FeCoIn (P3m1)

FeCoIn was built from FeCoAl (P3m1) by replacing Al by In.

Method
Structure relaxed by PBEsol in the program VASP. Also run on that structure: r2SCAN (GPAW). Relaxed separately: the machine-learned potential PET-OMat-S.

Computing times, on virtual CPUs of a shared Intel Xeon server
Method | k-points | One run
PBEsol (VASP) | 11×11×8 | not given
r2SCAN (GPAW) | 11×11×8 | 16 min on 8 CPUs
TASK (VASP) | 11×11×8 | not given
RPA@PBEsol (VASP) | n/a | not given
PET-OMat-S | n/a | under 1 s on 1 CPU
PBEsol+DMFT (w2dynamics) | 14×14×10 | not given
One run is the wall time to compute the 6-atom cell from scratch, at fixed geometry with those k-points, plus any analysis of its bands, orbitals and charges, which differs between methods. The RPA's time for a cell covers about twenty starts of its program, on the primitive cell and several k-meshes, which count as one run. DMFT's k-points and times are for primitive cells, which can have fewer atoms, and one run covers its bands and all the iterations of its loop.

The anisotropy is the energy with the spins across an axis, as a mean over such directions, less that with them along it. Here that axis is the crystal's main axis of symmetry. It is the spin-orbit part alone, with no dipolar or shape energy, for a perfectly ordered crystal at 0 K, from the magnetic force theorem on a finer k-mesh than the one listed (in the first method, 18×18×12). In tests on 17 metals, PBEsol gave the measured sign for 16, but came within a factor of two for only 10. The spins were started parallel, and another order may lie lower.

Structure
Trigonal, P3m1 (No. 156), with a = 4.208 Å, c = 5.291 Å
In 1b (1/3, 2/3, 0.674), 1c (2/3, 1/3, 0.324)
Fe 1a (0, 0, 0.994), 1b (1/3, 2/3, 0.154)
Co 1a (0, 0, 0.490), 1c (2/3, 1/3, 0.846)

Properties
Property | Method and value
Formation energy (eV/atom) | PBEsol gives 0.154, PET-OMat-S gives 0.170
Spin moment per atom (μB) | PBEsol gives 1.07, r2SCAN gives 1.28
Volume per atom (Å³) | PBEsol gives 13.52, PET-OMat-S gives 14.13
Magnetocrystalline anisotropy (positive for an easy axis), in meV/atom | PBEsol gives 0.032

It has no band gap in PBEsol, and the states at the Fermi level are mainly Co d and Fe d. Dynamical mean-field theory (PBEsol+DMFT in w2dynamics; U = 7.3 eV and J = 0.88 eV on Co d; U = 6.6 eV and J = 0.82 eV on Fe d) describes the paramagnet at 600 K. Such results depend on U and J. The paramagnet is a bad metal, in which d electrons of Fe scatter too strongly to form quasiparticles, so it has no mass enhancement. It has unscreened d moments of up to 2.5 μB.

Stability
At 0 K, PET-OMat-S finds no imaginary vibration in a supercell of 48 atoms. In PBEsol it is unstable against its elements. The RPA's numerical error is about 5 meV per atom in a crystal with a clear gap and 15 in one without (40 in a magnetic metal), or at times three times that, so it doesn't resolve smaller differences. Its formation energies count from magnetic elements whose own energies can be 0.1 to 0.2 eV per atom off. In RPA@PBEsol (VASP), at the PBEsol geometry and so with some strain energy, this crystal's formation energy from the elements is 0.151 eV/atom.